Relaxed structures: GeSiO4

One point defect at a time was put into GeSiO4: Si vacancy; O interstitial. The perfect cell has 36 atoms. Its lattice was held, and the atoms relaxed.

A neutral O interstitial in GeSiO4 (P21/c), 36-atom cell, relaxed in PBEsol (VASP):
37
Lattice="2.1052 4.318 -4.665 5.1191 -4.318 0.0305 -3.0139 -4.318 -4.6955" pbc="T T T"
Ge 1.64 -2.199 -9.294
O 3.131 -3.081 -8.495
O -0.796 -1.005 -7.965
O 1.702 -1.425 -7.613
Ge 0.608 -4.371 -6.968
Ge 0.556 -0.07 -6.979
Si 3.111 -2.198 -6.936
O -0.57 -3.01 -6.319
O 4.567 -2.972 -6.321
O 2.062 0.823 -6.191
O 3.416 -5.28 -6.106
O 1.989 -3.41 -6.112
O 3.133 -1.335 -5.372
O 0.648 -5.121 -5.255
O 0.65 -0.857 -5.289
O 5.791 -0.799 -5.275
O 2.97 -5.716 -4.811
Ge 4.621 -2.182 -4.651
Ge -0.451 -2.218 -4.602
Si 2.102 -0.062 -4.644
Si 1.981 -4.268 -4.482
O -1.551 -3.595 -3.992
O 3.511 0.759 -3.963
O 3.479 -3.524 -3.938
O 0.99 1.191 -3.937
O 0.996 -3.034 -3.799
O 2.118 -0.903 -3.064
O 4.725 -1.422 -3.004
O 2.005 -5.13 -2.904
O -0.382 -1.384 -2.923
Si 1.094 2.055 -2.477
Ge 3.597 -4.33 -2.269
Si 1.034 -2.161 -2.254
O 2.48 -2.949 -1.617
O 5.101 -3.418 -1.513
O 1.087 -1.287 -0.768
Si 0.024 -0.014 -0.014
